Relaxed structures: ZnAl2SeTe3

A uniaxial stress strained ZnAl2SeTe3 along [001]. Positive strain is tensile. Indices refer to the conventional cell of the ordered crystal (P1). On the tetragonal axes of the simpler crystal in which Se and Te aren't told apart, [001] is of the type <111>. The atoms and the rest of the lattice relaxed, so that the only stress is the imposed one.

ZnAl2SeTe3 (P1), relaxed in r2SCAN+SOC (our DFT code):
7
Lattice="-2.3578 5.4494 0.003 -2.4633 -1.1773 5.2818 7.1452 0.003 -0.0078" pbc="T T T"
Zn -2.358 5.445 0.01
Te 3.467 3.234 0.638
Se 0.001 1.586 1.945
Al -2.299 2.057 2.55
Te 3.548 -0.159 3.112
Al 1.102 0.497 3.807
Te -2.304 3.677 4.634

ZnAl2SeTe3 (P1), relaxed in vdW-DF-C09 (SIESTA):
7
Lattice="-2.3596 5.4002 0.0068 -2.4427 -1.1532 5.2493 7.1197 -0.0104 0.0053" pbc="T T T"
Zn -0.001 0.005 0.02
Te 3.369 3.209 0.674
Se 0.049 1.665 1.909
Al -2.292 2.041 2.527
Te 3.548 -0.228 3.046
Al 1.113 0.497 3.789
Te -2.273 3.609 4.667

ZnAl2SeTe3 (P1), -0.75% uniaxial strain along [001], relaxed in r2SCAN (our DFT code):
7
Lattice="-2.3493 5.4654 0.0014 -2.4491 -1.18 5.2924 7.0895 -0.0099 -0.0173" pbc="T T T"
Zn 4.736 5.449 -0.006
Te 3.425 3.231 0.631
Se 0.004 1.588 1.944
Al -2.29 2.067 2.554
Te 3.521 -0.169 3.111
Al 1.085 0.493 3.811
Te -2.294 3.685 4.637

ZnAl2SeTe3 (P1), -0.75% uniaxial strain along [001], relaxed in PBEsol (our DFT code):
7
Lattice="-2.3265 5.3993 0.0011 -2.4163 -1.162 5.2275 7.0126 -0.0133 -0.0094" pbc="T T T"
Zn -0.007 -0.003 0.017
Te 3.332 3.209 0.646
Se 0.039 1.621 1.892
Al -2.263 2.041 2.519
Te 3.494 -0.217 3.042
Al 1.08 0.49 3.766
Te -2.253 3.62 4.629

ZnAl2SeTe3 (P1), -0.75% uniaxial strain along [001], relaxed in r2SCAN+SOC (our DFT code):
7
Lattice="-2.3497 5.467 0.0013 -2.4495 -1.1804 5.2932 7.0917 -0.0095 -0.0167" pbc="T T T"
Zn 4.737 5.452 -0.005
Te 3.427 3.232 0.632
Se 0.004 1.589 1.944
Al -2.29 2.067 2.554
Te 3.522 -0.169 3.113
Al 1.086 0.493 3.811
Te -2.295 3.686 4.638

ZnAl2SeTe3 (P1), -0.75% uniaxial strain along [001], relaxed in vdW-DF-C09 (SIESTA):
7
Lattice="-2.3532 5.4202 0.0045 -2.4287 -1.1566 5.2605 7.0663 -0.0249 -0.0039" pbc="T T T"
Zn -0.008 0.003 0.025
Te 3.327 3.206 0.667
Se 0.052 1.668 1.908
Al -2.283 2.052 2.531
Te 3.523 -0.239 3.045
Al 1.097 0.493 3.792
Te -2.265 3.621 4.67

ZnAl2SeTe3 (P1), -1.5% uniaxial strain along [001], relaxed in r2SCAN (our DFT code):
7
Lattice="-2.3414 5.4834 -0.001 -2.436 -1.1841 5.3046 7.0359 -0.0225 -0.027" pbc="T T T"
Zn 4.685 5.453 -0.014
Te 3.384 3.229 0.624
Se 0.007 1.591 1.944
Al -2.281 2.076 2.558
Te 3.494 -0.179 3.111
Al 1.068 0.49 3.815
Te -2.286 3.695 4.641

ZnAl2SeTe3 (P1), -1.5% uniaxial strain along [001], relaxed in PBEsol (our DFT code):
7
Lattice="-2.3191 5.4175 -0.0014 -2.4036 -1.1663 5.2403 6.9596 -0.0262 -0.0196" pbc="T T T"
Zn 6.947 -0.03 0.001
Te 3.292 3.207 0.638
Se 0.041 1.623 1.893
Al -2.254 2.05 2.524
Te 3.468 -0.228 3.042
Al 1.063 0.486 3.771
Te -2.246 3.629 4.633

ZnAl2SeTe3 (P1), -1.5% uniaxial strain along [001], relaxed in r2SCAN+SOC (our DFT code):
7
Lattice="-2.342 5.485 -0.0009 -2.4364 -1.1843 5.3056 7.0381 -0.0223 -0.0265" pbc="T T T"
Zn 4.686 5.456 -0.013
Te 3.386 3.23 0.624
Se 0.007 1.591 1.944
Al -2.281 2.077 2.558
Te 3.496 -0.179 3.112
Al 1.069 0.489 3.816
Te -2.287 3.696 4.643

ZnAl2SeTe3 (P1), -1.5% uniaxial strain along [001], relaxed in vdW-DF-C09 (SIESTA):
7
Lattice="-2.3474 5.44 0.0026 -2.4162 -1.1601 5.2737 7.0129 -0.04 -0.0152" pbc="T T T"
Zn -0.014 0.006 0.029
Te 3.292 3.203 0.657
Se 0.053 1.671 1.91
Al -2.276 2.062 2.537
Te 3.494 -0.252 3.043
Al 1.079 0.487 3.797
Te -2.261 3.632 4.676

ZnAl2SeTe3 (P1), -2.25% uniaxial strain along [001], relaxed in r2SCAN (our DFT code):
7
Lattice="-2.3336 5.5016 -0.0038 -2.4237 -1.189 5.3178 6.9823 -0.0351 -0.0378" pbc="T T T"
Zn 4.634 5.457 -0.023
Te 3.344 3.227 0.615
Se 0.008 1.593 1.944
Al -2.273 2.085 2.562
Te 3.467 -0.19 3.111
Al 1.05 0.485 3.819
Te -2.278 3.705 4.644

ZnAl2SeTe3 (P1), -2.25% uniaxial strain along [001], relaxed in PBEsol (our DFT code):
7
Lattice="-2.3118 5.4359 -0.0046 -2.3918 -1.1716 5.2541 6.9066 -0.039 -0.0308" pbc="T T T"
Zn 6.888 -0.044 -0.007
Te 3.253 3.205 0.629
Se 0.043 1.625 1.893
Al -2.247 2.059 2.528
Te 3.441 -0.24 3.042
Al 1.045 0.48 3.775
Te -2.239 3.639 4.637

ZnAl2SeTe3 (P1), -2.25% uniaxial strain along [001], relaxed in r2SCAN+SOC (our DFT code):
7
Lattice="-2.3345 5.5036 -0.0037 -2.4241 -1.189 5.319 6.9845 -0.0354 -0.0373" pbc="T T T"
Zn 4.635 5.46 -0.023
Te 3.346 3.228 0.615
Se 0.009 1.593 1.945
Al -2.273 2.087 2.563
Te 3.469 -0.19 3.112
Al 1.051 0.484 3.82
Te -2.28 3.705 4.647

ZnAl2SeTe3 (P1), -2.25% uniaxial strain along [001], relaxed in vdW-DF-C09 (SIESTA):
7
Lattice="-2.3403 5.4581 0.001 -2.4053 -1.1641 5.2875 6.9595 -0.0531 -0.028" pbc="T T T"
Zn -0.022 0.007 0.034
Te 3.252 3.2 0.646
Se 0.055 1.674 1.911
Al -2.268 2.073 2.543
Te 3.468 -0.263 3.04
Al 1.062 0.481 3.8
Te -2.258 3.641 4.682

ZnAl2SeTe3 (P1), -2.25% uniaxial strain along [001], other dimensions held, relaxed in r2SCAN (our DFT code):
7
Lattice="-2.3045 5.448 0.0031 -2.4076 -1.1767 5.2807 6.9823 0.0024 -0.0082" pbc="T T T"
Zn 4.663 5.442 0.017
Te 3.356 3.228 0.639
Se 0.028 1.599 1.931
Al -2.252 2.066 2.549
Te 3.485 -0.17 3.105
Al 1.07 0.499 3.808
Te -2.238 3.669 4.636

ZnAl2SeTe3 (P1), -2.25% uniaxial strain along [001], other dimensions held, relaxed in PBEsol (our DFT code):
7
Lattice="-2.2815 5.3815 0.003 -2.3751 -1.1588 5.2157 6.9066 -0.0002 -0.0001" pbc="T T T"
Zn 6.887 -0.004 0.029
Te 3.266 3.206 0.653
Se 0.064 1.633 1.88
Al -2.225 2.039 2.515
Te 3.46 -0.218 3.035
Al 1.065 0.495 3.763
Te -2.198 3.603 4.627

ZnAl2SeTe3 (P1), -2.25% uniaxial strain along [001], other dimensions held, relaxed in r2SCAN+SOC (our DFT code):
7
Lattice="-2.3048 5.4494 0.0029 -2.408 -1.1772 5.2818 6.9845 0.0029 -0.0076" pbc="T T T"
Zn 4.664 5.445 0.018
Te 3.358 3.229 0.638
Se 0.029 1.599 1.932
Al -2.252 2.067 2.549
Te 3.487 -0.169 3.106
Al 1.07 0.498 3.809
Te -2.239 3.669 4.637

ZnAl2SeTe3 (P1), -2.25% uniaxial strain along [001], other dimensions held, relaxed in vdW-DF-C09 (SIESTA):
7
Lattice="-2.3069 5.4002 0.007 -2.3873 -1.153 5.2497 6.9595 -0.0104 0.0055" pbc="T T T"
Zn -0.023 0.008 0.038
Te 3.269 3.201 0.671
Se 0.076 1.68 1.899
Al -2.246 2.049 2.53
Te 3.488 -0.239 3.038
Al 1.083 0.496 3.789
Te -2.212 3.603 4.67
